Relaxed structures: BeCd3Te4

In BeCd3Te4, a fraction x of the Cd atoms was replaced by Hg. Every composition used one cell of 8 atoms with 3 of these sites, and the atoms and the lattice relaxed.

BeCd3Te4 (I-42m), relaxed in LDA (VASP):
{"group": "I-42m", "cell": {"a": 6.209, "c": 12.348}, "sites": [["Be", "2b", 0, 0, 0.5], ["Cd", "2a", 0, 0, 0], ["Cd", "4d", 0, 0.5, 0.25], ["Te", "8i", 0.225, 0.225, 0.6144]]}

BeCd3Te4 (I-42m), relaxed in GAM (VASP):
{"group": "I-42m", "cell": {"a": 6.508, "c": 12.91}, "sites": [["Be", "2b", 0, 0, 0.5], ["Cd", "2a", 0, 0, 0], ["Cd", "4d", 0, 0.5, 0.25], ["Te", "8i", 0.2221, 0.2221, 0.6136]]}

BeCd3Te4 (I-42m), relaxed in TPSSh (VASP):
{"group": "I-42m", "cell": {"a": 6.351, "c": 12.621}, "sites": [["Be", "2b", 0, 0, 0.5], ["Cd", "2a", 0, 0, 0], ["Cd", "4d", 0, 0.5, 0.25], ["Te", "8i", 0.2242, 0.2242, 0.6141]]}

BeCd2HgTe4 (I-42m), relaxed in LDA (VASP):
{"group": "I-42m", "cell": {"a": 6.206, "c": 12.394}, "sites": [["Be", "2b", 0, 0, 0.5], ["Cd", "4d", 0, 0.5, 0.25], ["Hg", "2a", 0, 0, 0], ["Te", "8i", 0.2237, 0.2237, 0.615]]}

BeCd2HgTe4 (I-42m), relaxed in GAM (VASP):
{"group": "I-42m", "cell": {"a": 6.523, "c": 12.925}, "sites": [["Be", "2b", 0, 0, 0.5], ["Cd", "4d", 0, 0.5, 0.25], ["Hg", "2a", 0, 0, 0], ["Te", "8i", 0.2199, 0.2199, 0.6144]]}

BeCd2HgTe4 (I-42m), relaxed in TPSSh (VASP):
{"group": "I-42m", "cell": {"a": 6.344, "c": 12.662}, "sites": [["Be", "2b", 0, 0, 0.5], ["Cd", "4d", 0, 0.5, 0.25], ["Hg", "2a", 0, 0, 0], ["Te", "8i", 0.2233, 0.2233, 0.6145]]}

BeCdHg2Te4 (I-4), relaxed in GAM (VASP):
{"group": "I-4", "cell": {"a": 6.532, "c": 12.959}, "sites": [["Be", "2b", 0, 0, 0.5], ["Cd", "2d", 0, 0.5, 0.75], ["Hg", "2a", 0, 0, 0], ["Hg", "2c", 0, 0.5, 0.25], ["Te", "8g", 0.2187, 0.2213, 0.6136]]}

BeCdHg2Te4 (I-4), relaxed in TPSSh (VASP):
{"group": "I-4", "cell": {"a": 6.349, "c": 12.664}, "sites": [["Be", "2b", 0, 0, 0.5], ["Cd", "2d", 0, 0.5, 0.75], ["Hg", "2a", 0, 0, 0], ["Hg", "2c", 0, 0.5, 0.25], ["Te", "8g", 0.2229, 0.2241, 0.6141]]}

BeHg3Te4 (I-42m), relaxed in GAM (VASP):
{"group": "I-42m", "cell": {"a": 6.546, "c": 12.989}, "sites": [["Be", "2b", 0, 0, 0.5], ["Hg", "2a", 0, 0, 0], ["Hg", "4d", 0, 0.5, 0.25], ["Te", "8i", 0.22, 0.22, 0.6128]]}

BeHg3Te4 (I-42m), relaxed in TPSSh (VASP):
{"group": "I-42m", "cell": {"a": 6.359, "c": 12.65}, "sites": [["Be", "2b", 0, 0, 0.5], ["Hg", "2a", 0, 0, 0], ["Hg", "4d", 0, 0.5, 0.25], ["Te", "8i", 0.2237, 0.2237, 0.6138]]}
